Relaxed structures: Pt3NiTe4

In Pt3NiTe4, every Pt atom was replaced by Pd, Sn or Pb. Each began in the structure of Pt3NiTe4, and the atoms and the lattice relaxed within its symmetry.

Sn3NiTe4 (R3m), held on the lattice of Pt3NiTe4, relaxed in rev-vdW-DF2 (VASP):
{"group": "R3m", "cell": {"a": 3.945, "c": 39.799}, "sites": [["Ni", "3a", 0, 0, 0.6891], ["Sn", "3a", 0, 0, 0.187], ["Sn", "3a", 0, 0, 0.3249], ["Sn", "3a", 0, 0, 0.8088], ["Te", "3a", 0, 0, 0.0475], ["Te", "3a", 0, 0, 0.4338], ["Te", "3a", 0, 0, 0.5624], ["Te", "3a", 0, 0, 0.9465]]}
